Computed properties of La2SeSCl2 (Pmn21)

La2SeSCl2 was modelled from LaSeCl (Pnma) by replacing 50% of the Se by S in an ordered pattern.

How was it computed?
r2SCAN: meta-GGA DFT (our DFT code), gave the structure
G0W0@HSE06: many-body GW (VASP), at the r2SCAN geometry
PBEsol: plane-wave DFT (our DFT code), relaxed for itself

Computing times, on virtual CPUs of a shared AMD EPYC server
Method | k-points | One run
r2SCAN (our DFT code) | 3×6×3 | 83 s on 1 CPU
PBEsol (our DFT code) | 3×6×3 | 39 s on 1 CPU
r2SCAN+D4 (our DFT code) | 3×6×3 | 44 s on 1 CPU
HISS+SOC (our DFT code) | 2×4×2 | 5.1 min on 8 CPUs
HSE06 (our DFT code) | 2×4×2 | 2.9 min on 1 CPU
G0W0@HSE06 (VASP) | 2×3×1 | not given
evGW0@PBEsol (VASP) | 2×3×1 | not given
One run is the wall time to compute the 12-atom cell from scratch, at fixed geometry with those k-points, plus any analysis of its bands, orbitals and charges, which differs between methods. Semilocal runs correct the energies, forces and stresses of HISS+SOC (our DFT code) and HSE06 (our DFT code) for a coarse k-mesh, and a single run's time leaves them out.

The G0W0@HSE06 gap is rough, as its basis and k-mesh aren't fully converged. The formation energy's elemental references include the S8 molecule.

Where are the atoms?
The crystal is orthorhombic (Pmn21). Its primitive cell in fractional coordinates:
a, b, c = 7.554, 4.326, 9.085 Å; α, β, γ = 90°, 90°, 90°
Cl 0.6327 0.25 0.9399
Cl 0.3636 0.75 0.0615
Cl 0.8673 0.75 0.4399
Cl 0.1364 0.25 0.5615
Se 0.5406 0.25 0.3269
Se 0.9594 0.75 0.8269
S 0.4617 0.75 0.6695
S 0.0383 0.25 0.1695
La 0.7273 0.25 0.6301
La 0.2612 0.75 0.3721
La 0.7727 0.75 0.1301
La 0.2388 0.25 0.8721

What does the calculation predict?
Property | Method and value
Band gap (eV) | r2SCAN gives 1.90, G0W0@HSE06 gives 2.86, PBEsol gives 1.31
Formation energy (eV/atom) | r2SCAN gives −2.586, PBEsol gives −2.294
Volume per atom (Å³) | r2SCAN gives 24.74, PBEsol gives 23.58
Mean static permittivity | r2SCAN gives 20.2, PBEsol gives 19.5

In r2SCAN the gap is direct; the valence edge is mainly Se p and S p; the conduction edge is mainly La d. The self-consistent evGW0@PBEsol in the program VASP gives a band gap of 3.06 eV.

What is known of its stability?
At 0 K, r2SCAN finds no imaginary vibration at the zone centre. Its r2SCAN energy of mixing from LaSeCl and LaSCl in the Pnma structure is +6 meV/atom.